Crystal record: HgLi5 (P-6m2)

HgLi5 was modelled from MgGa5 (P-6m2) by replacing Mg by Hg, then replacing Ga by Li.

Method
r2SCAN: meta-GGA DFT (VASP), gave the structure
PBEsol: plane-wave DFT (VASP), relaxed for itself
PET-OMAD-S: machine-learned potential, relaxed for itself

Computing times, on virtual CPUs of a shared AMD EPYC server
Method | k-points | One run
r2SCAN (VASP) | 14×14×3 | not given
r2SCAN (GPAW) | 14×14×3 | 3.8 min on 2 CPUs
PBEsol (VASP) | 14×14×3 | not given
r2SCAN+D4 (VASP) | 14×14×3 | not given
PET-OMAD-S | n/a | under 1 s on 1 CPU
One run is the wall time to compute the 6-atom cell from scratch, at fixed geometry with those k-points, plus any analysis of its bands, orbitals and charges, which differs between methods.

The density of states is a broadened average over interpolated bands, and can be 20% or more from the value at the Fermi level itself.

Structure
The crystal is hexagonal (P-6m2). Its primitive cell in POSCAR format:
HgLi5
1.0
3.1621 0 0
-1.5811 2.7385 0
0 0 14.3596
Hg Li
1 5
Direct
0 0 0
0.6667 0.3333 0.8436
0 0 0.6719
0.6667 0.3333 0.5
0 0 0.3281
0.6667 0.3333 0.1564

Properties
Property | Method and value
Formation energy (eV/atom) | r2SCAN gives −0.087, PBEsol gives −0.097, PET-OMAD-S gives −0.102
Volume per atom (Å³) | r2SCAN gives 20.72, PBEsol gives 20.08, PET-OMAD-S gives 20.25
Bulk modulus (GPa) | PET-OMAD-S gives 18
Density of states at E_F (states/eV per atom) | r2SCAN gives 0.42, PBEsol gives 0.45

It has no band gap in r2SCAN.

Stability
At 0 K, PET-OMAD-S finds no imaginary vibration in a supercell of 24 atoms.